Relaxed structures: NiCu9

A uniaxial stress strained NiCu9 along [001]. Positive strain is tensile. Indices refer to the conventional cell of the ordered crystal (Cm). On the hexagonal axes of the simpler crystal in which Ni and Cu aren't told apart, [001] is of the type <10-11>. The atoms and the rest of the lattice relaxed, so that the only stress is the imposed one.

NiCu9 (Cm), relaxed in PBEsol (VASP):
{"group": "Cm", "cell": {"a": 15.411, "b": 2.514, "c": 5.982, "beta": 104.07}, "sites": [["Cu", "2a", 0.0828, 0.5, 0.08], ["Cu", "2a", 0.1155, 0.5, 0.5184], ["Cu", "2a", 0.1827, 0, 0.8826], ["Cu", "2a", 0.2161, 0, 0.3173], ["Cu", "2a", 0.2835, 0.5, 0.6836], ["Cu", "2a", 0.3169, 0.5, 0.1166], ["Cu", "2a", 0.3845, 0, 0.4846], ["Cu", "2a", 0.4178, 0, 0.9153], ["Cu", "2a", 0.4837, 0.5, 0.2847], ["Ni", "2a", 0.0164, 0, 0.7169]]}

NiCu9 (Cm), -1% uniaxial strain along [001], relaxed in r2SCAN (VASP):
{"group": "Cm", "cell": {"a": 15.506, "b": 2.535, "c": 5.94, "beta": 103.72}, "sites": [["Cu", "2a", 0.0832, 0.5, 0.079], ["Cu", "2a", 0.115, 0.5, 0.5188], ["Cu", "2a", 0.1831, 0, 0.8816], ["Cu", "2a", 0.2157, 0, 0.3181], ["Cu", "2a", 0.2839, 0.5, 0.6829], ["Cu", "2a", 0.3165, 0.5, 0.1175], ["Cu", "2a", 0.3849, 0, 0.484], ["Cu", "2a", 0.4176, 0, 0.9163], ["Cu", "2a", 0.484, 0.5, 0.2842], ["Ni", "2a", 0.016, 0, 0.7176]]}

NiCu9 (Cm), -1% uniaxial strain along [001], relaxed in PBEsol (VASP):
{"group": "Cm", "cell": {"a": 15.454, "b": 2.523, "c": 5.922, "beta": 103.76}, "sites": [["Cu", "2a", 0.0161, 0, 0.7159], ["Cu", "2a", 0.0825, 0.5, 0.0839], ["Cu", "2a", 0.1152, 0.5, 0.516], ["Cu", "2a", 0.1834, 0, 0.8827], ["Cu", "2a", 0.2161, 0, 0.3169], ["Cu", "2a", 0.2842, 0.5, 0.6821], ["Cu", "2a", 0.317, 0.5, 0.118], ["Cu", "2a", 0.3848, 0, 0.4812], ["Cu", "2a", 0.4169, 0, 0.9206], ["Ni", "2a", 0.4839, 0.5, 0.2825]]}

NiCu9 (Cm), -2% uniaxial strain along [001], relaxed in r2SCAN (VASP):
{"group": "Cm", "cell": {"a": 15.55, "b": 2.544, "c": 5.88, "beta": 103.39}, "sites": [["Cu", "2a", 0.0155, 0, 0.7165], ["Cu", "2a", 0.0828, 0.5, 0.0826], ["Cu", "2a", 0.1146, 0.5, 0.5166], ["Cu", "2a", 0.1839, 0, 0.8816], ["Cu", "2a", 0.2157, 0, 0.3179], ["Cu", "2a", 0.2847, 0.5, 0.6814], ["Cu", "2a", 0.3165, 0.5, 0.1192], ["Cu", "2a", 0.3854, 0, 0.4807], ["Cu", "2a", 0.4165, 0, 0.9218], ["Ni", "2a", 0.4844, 0.5, 0.2816]]}

NiCu9 (Cm), -2% uniaxial strain along [001], relaxed in PBEsol (VASP):
{"group": "Cm", "cell": {"a": 15.496, "b": 2.533, "c": 5.862, "beta": 103.41}, "sites": [["Cu", "2a", 0.0156, 0, 0.7166], ["Cu", "2a", 0.0828, 0.5, 0.083], ["Cu", "2a", 0.1147, 0.5, 0.5168], ["Cu", "2a", 0.1838, 0, 0.8819], ["Cu", "2a", 0.2157, 0, 0.3177], ["Cu", "2a", 0.2846, 0.5, 0.6814], ["Cu", "2a", 0.3166, 0.5, 0.1188], ["Cu", "2a", 0.3853, 0, 0.4806], ["Cu", "2a", 0.4165, 0, 0.9214], ["Ni", "2a", 0.4843, 0.5, 0.2818]]}

NiCu9 (Cm), -3% uniaxial strain along [001], relaxed in r2SCAN (VASP):
{"group": "Cm", "cell": {"a": 15.595, "b": 2.554, "c": 5.82, "beta": 103.02}, "sites": [["Cu", "2a", 0.015, 0, 0.7177], ["Cu", "2a", 0.0834, 0.5, 0.0818], ["Cu", "2a", 0.1141, 0.5, 0.5178], ["Cu", "2a", 0.1843, 0, 0.8807], ["Cu", "2a", 0.2151, 0, 0.3188], ["Cu", "2a", 0.2853, 0.5, 0.6803], ["Cu", "2a", 0.316, 0.5, 0.12], ["Cu", "2a", 0.386, 0, 0.4796], ["Cu", "2a", 0.416, 0, 0.9227], ["Ni", "2a", 0.4849, 0.5, 0.2807]]}

NiCu9 (Cm), -3% uniaxial strain along [001], relaxed in PBEsol (VASP):
{"group": "Cm", "cell": {"a": 15.548, "b": 2.542, "c": 5.802, "beta": 103.05}, "sites": [["Cu", "2a", 0.0151, 0, 0.7174], ["Cu", "2a", 0.0832, 0.5, 0.082], ["Cu", "2a", 0.1143, 0.5, 0.5177], ["Cu", "2a", 0.1842, 0, 0.8809], ["Cu", "2a", 0.2152, 0, 0.3186], ["Cu", "2a", 0.2851, 0.5, 0.6805], ["Cu", "2a", 0.3161, 0.5, 0.1197], ["Cu", "2a", 0.3858, 0, 0.4798], ["Cu", "2a", 0.4161, 0, 0.9223], ["Ni", "2a", 0.4848, 0.5, 0.281]]}

NiCu9 (Cm), -3% uniaxial strain along [001], other dimensions held, relaxed in r2SCAN (VASP):
{"group": "Cm", "cell": {"a": 15.441, "b": 2.525, "c": 5.82, "beta": 103.65}, "sites": [["Cu", "2a", 0.0836, 0.5, 0.0788], ["Cu", "2a", 0.1147, 0.5, 0.5195], ["Cu", "2a", 0.1835, 0, 0.8811], ["Cu", "2a", 0.2154, 0, 0.3188], ["Cu", "2a", 0.2843, 0.5, 0.6821], ["Cu", "2a", 0.3161, 0.5, 0.1182], ["Cu", "2a", 0.3852, 0, 0.4829], ["Cu", "2a", 0.4171, 0, 0.9172], ["Cu", "2a", 0.4844, 0.5, 0.2831], ["Ni", "2a", 0.0156, 0, 0.7184]]}

NiCu9 (Cm), -3% uniaxial strain along [001], other dimensions held, relaxed in PBEsol (VASP):
{"group": "Cm", "cell": {"a": 15.384, "b": 2.514, "c": 5.802, "beta": 103.66}, "sites": [["Cu", "2a", 0.0836, 0.5, 0.0789], ["Cu", "2a", 0.1148, 0.5, 0.5195], ["Cu", "2a", 0.1835, 0, 0.8812], ["Cu", "2a", 0.2154, 0, 0.3187], ["Cu", "2a", 0.2843, 0.5, 0.6822], ["Cu", "2a", 0.3162, 0.5, 0.1181], ["Cu", "2a", 0.3852, 0, 0.4829], ["Cu", "2a", 0.417, 0, 0.9171], ["Cu", "2a", 0.4844, 0.5, 0.2832], ["Ni", "2a", 0.0157, 0, 0.7183]]}
